Tetragonal V3PtGeSi3 from first principles

This crystal was built from Ru3PtGeSi3 (P4mm; itself made from RuSi by substitution) by replacing Ru by V.

Structure relaxed by r2SCAN in our DFT code. Relaxed separately: the hybrid HSE06 (our DFT code), PBEsol (our DFT code) and the machine-learned potential PET-MAD-S 1.6.

Computing times, on virtual CPUs of a shared Intel Xeon server
Method | k-points | One run
r2SCAN (our DFT code) | 12×12×3 | 88 s on 1 CPU
r2SCAN (VASP) | 12×12×3 | not given
PBEsol (our DFT code) | 12×12×3 | 49 s on 1 CPU
r2SCAN+SOC (our DFT code) | 12×12×3 | 4.8 min on 1 CPU
HSE06 (our DFT code) | 10×10×3 | 1.9 min on 4 CPUs
PET-MAD-S 1.6 | n/a | under 1 s on 1 CPU
PBEsol+DMFT (w2dynamics) | 14×14×4 | not given
One run is the wall time to compute the 8-atom cell from scratch, at fixed geometry with those k-points, plus any analysis of its bands, orbitals and charges, which differs between methods. DMFT's k-points and times are for primitive cells, which can have fewer atoms, and one run covers its bands and all the iterations of its loop.

A machine-learned potential finds that this structure, once disturbed, distorts and gains at least 134 meV per atom. HSE06 tends to make a metal's bands too wide and its moments too large, so a GGA is often nearer to measurement. The density of states is a broadened average over interpolated bands, and can be 20% or more from the value at the Fermi level itself.

The crystal is tetragonal (P4mm). Its primitive cell in fractional coordinates:
a, b, c = 3.146, 3.146, 10.829 Å; α, β, γ = 90°, 90°, 90°
Si 0.5 0.5 0.1082
Si 0.5 0.5 0.3887
Si 0.5 0.5 0.8773
Ge 0.5 0.5 0.6333
V 0 0 0.9859
V 0 0 0.5037
V 0 0 0.7609
Pt 0 0 0.242

At 0 K, PET-MAD-S 1.6 finds a vibration that is very soft or unstable.

Method | Formation energy (eV/atom) | Volume per atom (Å³) | Density of states at E_F (states/eV per atom)
r2SCAN | −0.141 | 13.40 | 0.71
HSE06 | −0.196 | 13.32 | 0.48
PBEsol | −0.252 | 13.24 | 0.79
PET-MAD-S 1.6 | −0.200 | 13.34 | n/a

It has no band gap in r2SCAN, and the states at the Fermi level are mainly V d. It has none in HSE06 either. Dynamical mean-field theory (PBEsol+DMFT in w2dynamics; U = 4.9 eV and J = 0.64 eV on V d) describes the paramagnet at 600 K. Such results depend on U and J. The paramagnet is a Fermi liquid. It has a mass enhancement of 1.3 and no large unscreened d moment.